Relaxed structures: Nb2Si3C5

In Nb2Si3C5, every Nb atom was replaced by Ti, Zr or Ta. Each began in the structure of Nb2Si3C5, and the atoms and the lattice relaxed within its symmetry.

Ti2Si3C5 (R3m), relaxed in PBEsol (VASP):
{"group": "R3m", "cell": {"a": 3.154, "c": 39.388}, "sites": [["C", "3a", 0, 0, 0.0048], ["C", "3a", 0, 0, 0.1315], ["C", "3a", 0, 0, 0.4015], ["C", "3a", 0, 0, 0.6], ["C", "3a", 0, 0, 0.8617], ["Si", "3a", 0, 0, 0.0832], ["Si", "3a", 0, 0, 0.3528], ["Si", "3a", 0, 0, 0.8138], ["Ti", "3a", 0, 0, 0.5485], ["Ti", "3a", 0, 0, 0.9522]]}

Ta2Si3C5 (R3m), relaxed in PBEsol (VASP):
{"group": "R3m", "cell": {"a": 3.173, "c": 40.492}, "sites": [["C", "3a", 0, 0, 0.0073], ["C", "3a", 0, 0, 0.1303], ["C", "3a", 0, 0, 0.402], ["C", "3a", 0, 0, 0.6], ["C", "3a", 0, 0, 0.8585], ["Si", "3a", 0, 0, 0.083], ["Si", "3a", 0, 0, 0.3545], ["Si", "3a", 0, 0, 0.8115], ["Ta", "3a", 0, 0, 0.5487], ["Ta", "3a", 0, 0, 0.9541]]}

Ti2Si3C5 (R3m), held on the lattice of Nb2Si3C5, relaxed in PBEsol (VASP):
{"group": "R3m", "cell": {"a": 3.167, "c": 40.549}, "sites": [["C", "3a", 0, 0, 0.0049], ["C", "3a", 0, 0, 0.1313], ["C", "3a", 0, 0, 0.4016], ["C", "3a", 0, 0, 0.5998], ["C", "3a", 0, 0, 0.8611], ["Si", "3a", 0, 0, 0.0834], ["Si", "3a", 0, 0, 0.3532], ["Si", "3a", 0, 0, 0.8136], ["Ti", "3a", 0, 0, 0.5485], ["Ti", "3a", 0, 0, 0.9525]]}
